Computed properties of Y4AsO4Cl (P2/m)

The starting structure is that of Tm2O2S (P-3m1), with S replaced by equal parts of As and Cl and Tm replaced by Y in one ordered arrangement.

Method
We optimised the atoms and lattice with plane-wave r2SCAN in VASP, keeping the symmetry. For comparison we relaxed it with PBE (VASP) and the machine-learned potential SevenNet-l3i5+D3(BJ).

Computing times, on virtual CPUs of a shared server
Method | k-points | One run
r2SCAN (VASP) | 4×6×4 | not given
r2SCAN (GPAW) | 4×6×4 | 16 min on 8 CPUs
PBE (VASP) | 4×6×4 | not given
LAK (VASP) | 4×6×4 | not given
HSE06 (VASP) | 2×4×2 | not given
SevenNet-l3i5+D3(BJ) | n/a | under 1 s on 1 CPU
One run is the wall time to compute the 10-atom cell from scratch, at fixed geometry with those k-points, plus any analysis of its bands, orbitals and charges, which differs between methods.

Structure
Monoclinic, P2/m (No. 10), with a = 6.607 Å, b = 3.839 Å, c = 6.783 Å, β = 90.8°
O 2n (0.343, 1/2, 0.639), 2m (0.173, 0, 0.385)
Cl 1d (1/2, 0, 0)
As 1b (0, 1/2, 0)
Y 2n (0.323, 1/2, 0.305), 2m (0.158, 0, 0.724)

Properties
Property | r2SCAN | PBE | SevenNet-l3i5+D3(BJ)
Formation energy (eV/atom) | −3.334 | −3.005 | −3.068
Bulk modulus (GPa) | n/a | 101 | 106
Shear modulus (GPa) | n/a | 56 | 46

Stability
At 0 K, PBE finds no imaginary vibration at the zone centre.